Relaxed structures: Sr2ZnGa3Al4

In Sr2ZnGa3Al4, one Ga atom in 12 (4-fold site) was replaced by Cd, Au or Hg. All runs used one cell of 40 atoms, in which the atoms and the lattice relaxed.

Sr2ZnGa3Al4 (P-4m2), relaxed in r2SCAN+SOC:
{"group": "P-4m2", "cell": {"a": 4.364, "c": 11.009}, "sites": [["Al", "1c", 0.5, 0.5, 0.5], ["Al", "1d", 0, 0, 0.5], ["Al", "2g", 0, 0.5, 0.8705], ["Ga", "1b", 0.5, 0.5, 0], ["Ga", "2g", 0, 0.5, 0.6367], ["Sr", "2g", 0, 0.5, 0.246], ["Zn", "1a", 0, 0, 0]]}

Sr2ZnGa3Al4 (P-4m2), relaxed in HSE06:
{"group": "P-4m2", "cell": {"a": 4.377, "c": 11.087}, "sites": [["Al", "1c", 0.5, 0.5, 0.5], ["Al", "1d", 0, 0, 0.5], ["Al", "2g", 0, 0.5, 0.869], ["Ga", "1b", 0.5, 0.5, 0], ["Ga", "2g", 0, 0.5, 0.6366], ["Sr", "2g", 0, 0.5, 0.2468], ["Zn", "1a", 0, 0, 0]]}

Cd substituting for Ga (4-fold site) in Sr2ZnGa3Al4 (P-4m2), 1 in 12, relaxed in r2SCAN:
{"group": "I-4m2", "cell": {"a": 8.735, "c": 22.167}, "sites": [["Al", "2c", 0, 0.5, 0.25], ["Al", "2d", 0, 0.5, 0.75], ["Al", "4e", 0, 0, 0.2501], ["Al", "8h", 0.25, 0.25, 0.75], ["Al", "8i", 0, 0.2503, 0.5644], ["Al", "8i", 0, 0.2545, 0.067], ["Cd", "2a", 0, 0, 0], ["Ga", "2b", 0, 0, 0.5], ["Ga", "4f", 0, 0.5, 0.0005], ["Ga", "8i", 0, 0.25, 0.6815], ["Ga", "8i", 0, 0.2513, 0.1822], ["Sr", "8i", 0, 0.2486, 0.3764], ["Sr", "8i", 0, 0.2506, 0.8759], ["Zn", "8g", 0.2474, 0.2474, 0]]}

Cd substituting for Ga (4-fold site) in Sr2ZnGa3Al4 (P-4m2), 1 in 12, relaxed in PBEsol:
{"group": "I-4m2", "cell": {"a": 8.662, "c": 22.066}, "sites": [["Al", "2c", 0, 0.5, 0.25], ["Al", "2d", 0, 0.5, 0.75], ["Al", "4e", 0, 0, 0.2501], ["Al", "8h", 0.2499, 0.2501, 0.75], ["Al", "8i", 0, 0.2502, 0.5648], ["Al", "8i", 0, 0.2541, 0.0671], ["Cd", "2a", 0, 0, 0], ["Ga", "2b", 0, 0, 0.5], ["Ga", "4f", 0, 0.5, 0.0003], ["Ga", "8i", 0, 0.25, 0.6811], ["Ga", "8i", 0, 0.2511, 0.1818], ["Sr", "8i", 0, 0.2488, 0.3761], ["Sr", "8i", 0, 0.2506, 0.8757], ["Zn", "8g", 0.2479, 0.2479, 0]]}

Cd substituting for Ga (4-fold site) in Sr2ZnGa3Al4 (P-4m2), 1 in 12, relaxed in r2SCAN+SOC:
{"group": "I-4m2", "cell": {"a": 8.735, "c": 22.162}, "sites": [["Al", "2c", 0, 0.5, 0.25], ["Al", "2d", 0, 0.5, 0.75], ["Al", "4e", 0, 0, 0.2501], ["Al", "8h", 0.25, 0.25, 0.75], ["Al", "8i", 0, 0.2503, 0.5643], ["Al", "8i", 0, 0.2544, 0.067], ["Cd", "2a", 0, 0, 0], ["Ga", "2b", 0, 0, 0.5], ["Ga", "4f", 0, 0.5, 0.0005], ["Ga", "8i", 0, 0.25, 0.6815], ["Ga", "8i", 0, 0.2513, 0.1822], ["Sr", "8i", 0, 0.2486, 0.3764], ["Sr", "8i", 0, 0.2506, 0.8759], ["Zn", "8g", 0.2474, 0.2474, 0]]}

Cd substituting for Ga (4-fold site) in Sr2ZnGa3Al4 (P-4m2), 1 in 12, relaxed in HSE06:
{"group": "I-4m2", "cell": {"a": 8.756, "c": 22.337}, "sites": [["Al", "2c", 0, 0.5, 0.25], ["Al", "2d", 0, 0.5, 0.75], ["Al", "4e", 0, 0, 0.25], ["Al", "8h", 0.25, 0.25, 0.25], ["Al", "8i", 0, 0.2502, 0.5654], ["Al", "8i", 0, 0.2543, 0.0678], ["Cd", "2a", 0, 0, 0], ["Ga", "2b", 0, 0, 0.5], ["Ga", "4f", 0, 0.5, 0.0005], ["Ga", "8i", 0, 0.25, 0.6816], ["Ga", "8i", 0, 0.2515, 0.1823], ["Sr", "8i", 0, 0.2488, 0.3758], ["Sr", "8i", 0, 0.2505, 0.8753], ["Zn", "8g", 0.2476, 0.2476, 0]]}

Au substituting for Ga (4-fold site) in Sr2ZnGa3Al4 (P-4m2), 1 in 12, relaxed in r2SCAN:
{"group": "I-4m2", "cell": {"a": 8.692, "c": 22.177}, "sites": [["Al", "2c", 0, 0.5, 0.25], ["Al", "2d", 0, 0.5, 0.75], ["Al", "4e", 0, 0, 0.2501], ["Al", "8h", 0.2496, 0.2504, 0.25], ["Al", "8i", 0, 0.2438, 0.0648], ["Al", "8i", 0, 0.2507, 0.5648], ["Au", "2a", 0, 0, 0], ["Ga", "2b", 0, 0, 0.5], ["Ga", "4f", 0, 0.5, 0.002], ["Ga", "8i", 0, 0.2498, 0.6814], ["Ga", "8i", 0, 0.2506, 0.1812], ["Sr", "8i", 0, 0.2506, 0.8763], ["Sr", "8i", 0, 0.2511, 0.3769], ["Zn", "8g", 0.249, 0.249, 0]]}

Au substituting for Ga (4-fold site) in Sr2ZnGa3Al4 (P-4m2), 1 in 12, relaxed in PBEsol:
{"group": "I-4m2", "cell": {"a": 8.63, "c": 22.04}, "sites": [["Al", "2c", 0, 0.5, 0.25], ["Al", "2d", 0, 0.5, 0.75], ["Al", "4e", 0, 0, 0.25], ["Al", "8h", 0.2497, 0.2503, 0.25], ["Al", "8i", 0, 0.2438, 0.065], ["Al", "8i", 0, 0.251, 0.565], ["Au", "2a", 0, 0, 0], ["Ga", "2b", 0, 0, 0.5], ["Ga", "4f", 0, 0.5, 0.0022], ["Ga", "8i", 0, 0.2498, 0.681], ["Ga", "8i", 0, 0.2506, 0.1808], ["Sr", "8i", 0, 0.2508, 0.8759], ["Sr", "8i", 0, 0.251, 0.3766], ["Zn", "8g", 0.2491, 0.2491, 0]]}

Au substituting for Ga (4-fold site) in Sr2ZnGa3Al4 (P-4m2), 1 in 12, relaxed in r2SCAN+SOC:
{"group": "I-4m2", "cell": {"a": 8.694, "c": 22.15}, "sites": [["Al", "2c", 0, 0.5, 0.25], ["Al", "2d", 0, 0.5, 0.75], ["Al", "4e", 0, 0, 0.2501], ["Al", "8h", 0.2497, 0.2503, 0.25], ["Al", "8i", 0, 0.2435, 0.0645], ["Al", "8i", 0, 0.2508, 0.5647], ["Au", "2a", 0, 0, 0], ["Ga", "2b", 0, 0, 0.5], ["Ga", "4f", 0, 0.5, 0.002], ["Ga", "8i", 0, 0.2498, 0.6814], ["Ga", "8i", 0, 0.2505, 0.1812], ["Sr", "8i", 0, 0.2506, 0.8764], ["Sr", "8i", 0, 0.2512, 0.377], ["Zn", "8g", 0.2491, 0.2491, 0]]}

Au substituting for Ga (4-fold site) in Sr2ZnGa3Al4 (P-4m2), 1 in 12, relaxed in HSE06:
{"group": "I-4m2", "cell": {"a": 8.711, "c": 22.328}, "sites": [["Al", "2c", 0, 0.5, 0.25], ["Al", "2d", 0, 0.5, 0.75], ["Al", "4e", 0, 0, 0.2501], ["Al", "8h", 0.2497, 0.2503, 0.25], ["Al", "8i", 0, 0.2429, 0.0656], ["Al", "8i", 0, 0.2509, 0.5656], ["Au", "2a", 0, 0, 0], ["Ga", "2b", 0, 0, 0.5], ["Ga", "4f", 0, 0.5, 0.0023], ["Ga", "8i", 0, 0.2498, 0.6814], ["Ga", "8i", 0, 0.2506, 0.1813], ["Sr", "8i", 0, 0.2506, 0.8757], ["Sr", "8i", 0, 0.2513, 0.3763], ["Zn", "8g", 0.2485, 0.2485, 0]]}

Hg substituting for Ga (4-fold site) in Sr2ZnGa3Al4 (P-4m2), 1 in 12, relaxed in r2SCAN:
{"group": "I-4m2", "cell": {"a": 8.736, "c": 22.137}, "sites": [["Al", "2c", 0, 0.5, 0.25], ["Al", "2d", 0, 0.5, 0.75], ["Al", "4e", 0, 0, 0.2498], ["Al", "8h", 0.2499, 0.2501, 0.25], ["Al", "8i", 0, 0.25, 0.565], ["Al", "8i", 0, 0.2531, 0.066], ["Ga", "2b", 0, 0, 0.5], ["Ga", "4f", 0, 0.5, 0.0002], ["Ga", "8i", 0, 0.2499, 0.6818], ["Ga", "8i", 0, 0.2511, 0.1818], ["Hg", "2a", 0, 0, 0], ["Sr", "8i", 0, 0.2492, 0.3764], ["Sr", "8i", 0, 0.2504, 0.8763], ["Zn", "8g", 0.2495, 0.2495, 0.5]]}

Hg substituting for Ga (4-fold site) in Sr2ZnGa3Al4 (P-4m2), 1 in 12, relaxed in PBEsol:
{"group": "I-4m2", "cell": {"a": 8.663, "c": 22.039}, "sites": [["Al", "2c", 0, 0.5, 0.25], ["Al", "2d", 0, 0.5, 0.75], ["Al", "4e", 0, 0, 0.2498], ["Al", "8h", 0.2499, 0.2501, 0.25], ["Al", "8i", 0, 0.25, 0.5654], ["Al", "8i", 0, 0.253, 0.0662], ["Ga", "2b", 0, 0, 0.5], ["Ga", "4f", 0, 0.5, 0], ["Ga", "8i", 0, 0.2498, 0.6814], ["Ga", "8i", 0, 0.251, 0.1814], ["Hg", "2a", 0, 0, 0], ["Sr", "8i", 0, 0.2493, 0.3761], ["Sr", "8i", 0, 0.2505, 0.876], ["Zn", "8g", 0.2493, 0.2493, 0.5]]}

Hg substituting for Ga (4-fold site) in Sr2ZnGa3Al4 (P-4m2), 1 in 12, relaxed in r2SCAN+SOC:
{"group": "I-4m2", "cell": {"a": 8.734, "c": 22.121}, "sites": [["Al", "2c", 0, 0.5, 0.25], ["Al", "2d", 0, 0.5, 0.75], ["Al", "4e", 0, 0, 0.2498], ["Al", "8h", 0.2499, 0.2501, 0.25], ["Al", "8i", 0, 0.2501, 0.565], ["Al", "8i", 0, 0.2525, 0.0658], ["Ga", "2b", 0, 0, 0.5], ["Ga", "4f", 0, 0.5, 0.0002], ["Ga", "8i", 0, 0.2499, 0.6818], ["Ga", "8i", 0, 0.251, 0.1817], ["Hg", "2a", 0, 0, 0], ["Sr", "8i", 0, 0.2494, 0.3764], ["Sr", "8i", 0, 0.2503, 0.8765], ["Zn", "8g", 0.2493, 0.2493, 0.5]]}

Hg substituting for Ga (4-fold site) in Sr2ZnGa3Al4 (P-4m2), 1 in 12, relaxed in HSE06:
{"group": "I-4m2", "cell": {"a": 8.756, "c": 22.302}, "sites": [["Al", "2c", 0, 0.5, 0.25], ["Al", "2d", 0, 0.5, 0.75], ["Al", "4e", 0, 0, 0.2498], ["Al", "8h", 0.2499, 0.2501, 0.25], ["Al", "8i", 0, 0.25, 0.5658], ["Al", "8i", 0, 0.2527, 0.0668], ["Ga", "2b", 0, 0, 0.5], ["Ga", "4f", 0, 0.5, 0.0003], ["Ga", "8i", 0, 0.2499, 0.6818], ["Ga", "8i", 0, 0.2511, 0.1818], ["Hg", "2a", 0, 0, 0], ["Sr", "8i", 0, 0.2493, 0.3759], ["Sr", "8i", 0, 0.2503, 0.8758], ["Zn", "8g", 0.2497, 0.2497, 0.5]]}
